Relaxed structures: CuHg2AlTe4

In CuHg2AlTe4, a fraction x of the Te atoms was replaced by Se. Every composition used one cell of 16 atoms with 8 of these sites, and the atoms and the lattice relaxed.

CuHg2AlTe3Se (Pc), relaxed in PBEsol (Quantum ESPRESSO):
{"group": "Pc", "cell": {"a": 7.178, "b": 7.546, "c": 11.167, "beta": 129.82}, "sites": [["Al", "2a", 0.5079, 0.1748, 0.5134], ["Cu", "2a", 0.9787, 0.1667, 0.9854], ["Hg", "2a", 0.2742, 0.3203, 0.7532], ["Hg", "2a", 0.7576, 0.3431, 0.2488], ["Se", "2a", 0.6477, 0.3173, 0.7531], ["Te", "2a", 0.1426, 0.3243, 0.2442], ["Te", "2a", 0.3532, 0.1452, 0.0034], ["Te", "2a", 0.8582, 0.1461, 0.4985]]}

Cu2Hg4Al2Te3Se5 (Pm), relaxed in PBEsol (Quantum ESPRESSO):
{"group": "Pm", "cell": {"a": 7.006, "b": 8.307, "c": 7.383, "beta": 90.28}, "sites": [["Al", "1a", 0.5104, 0, 0.8214], ["Al", "1b", 0.9865, 0.5, 0.1886], ["Cu", "1a", 0.9766, 0, 0.1535], ["Cu", "1b", 0.4845, 0.5, 0.8226], ["Hg", "2c", 0.0197, 0.2441, 0.6719], ["Hg", "2c", 0.5209, 0.2457, 0.3371], ["Se", "1a", 0.8543, 0, 0.8516], ["Se", "2c", 0.3996, 0.2482, 0.679], ["Se", "2c", 0.8987, 0.2428, 0.3235], ["Te", "1a", 0.3449, 0, 0.1383], ["Te", "1b", 0.357, 0.5, 0.1452], ["Te", "1b", 0.8481, 0.5, 0.856]]}

Cu2Hg4Al2TeSe7 (Pm), relaxed in PBEsol (Quantum ESPRESSO):
{"group": "Pm", "cell": {"a": 6.863, "b": 8.186, "c": 7.256, "beta": 90.44}, "sites": [["Al", "1a", 0.4981, 0, 0.8342], ["Al", "1b", 0.9937, 0.5, 0.1841], ["Cu", "1a", 0.9953, 0, 0.1505], ["Cu", "1b", 0.5305, 0.5, 0.8425], ["Hg", "2c", 0.4858, 0.2454, 0.3264], ["Hg", "2c", 0.9872, 0.2439, 0.6669], ["Se", "1a", 0.1478, 0, 0.8575], ["Se", "1a", 0.6462, 0, 0.137], ["Se", "1b", 0.6443, 0.5, 0.1526], ["Se", "2c", 0.0985, 0.242, 0.3164], ["Se", "2c", 0.602, 0.2493, 0.6809], ["Te", "1b", 0.157, 0.5, 0.8604]]}

CuHg2AlSe4 (Pmn21), relaxed in PBEsol (Quantum ESPRESSO):
{"group": "Pmn2_1", "cell": {"a": 8.14, "b": 7.174, "c": 6.798}, "sites": [["Al", "2a", 0, 0.1667, 0.4996], ["Cu", "2a", 0, 0.8453, 0.9983], ["Hg", "4b", 0.2467, 0.673, 0.5098], ["Se", "2a", 0, 0.1459, 0.8534], ["Se", "2a", 0, 0.8628, 0.3501], ["Se", "4b", 0.2464, 0.6836, 0.8995]]}
